Relaxed structures: GaAl2B3N6

In GaAl2B3N6, every Ga atom was replaced by Sc, As or In. Each began in the structure of GaAl2B3N6, and the atoms and the lattice relaxed within its symmetry.

ScAl2B3N6 (Amm2), held on the lattice of GaAl2B3N6, relaxed in PBE+D3(BJ) (VASP):
{"group": "Amm2", "cell": {"a": 5.689, "b": 2.791, "c": 15.119}, "sites": [["Al", "2a", 0, 0, 0.3783], ["Al", "2b", 0.5, 0, 0.6308], ["B", "2a", 0, 0, 0.0558], ["B", "2a", 0, 0, 0.7059], ["B", "2b", 0.5, 0, 0.2786], ["N", "2a", 0, 0, 0.2529], ["N", "2a", 0, 0, 0.6057], ["N", "2a", 0, 0, 0.9564], ["N", "2b", 0.5, 0, 0.0724], ["N", "2b", 0.5, 0, 0.3699], ["N", "2b", 0.5, 0, 0.7424], ["Sc", "2b", 0.5, 0, 0.9508]]}
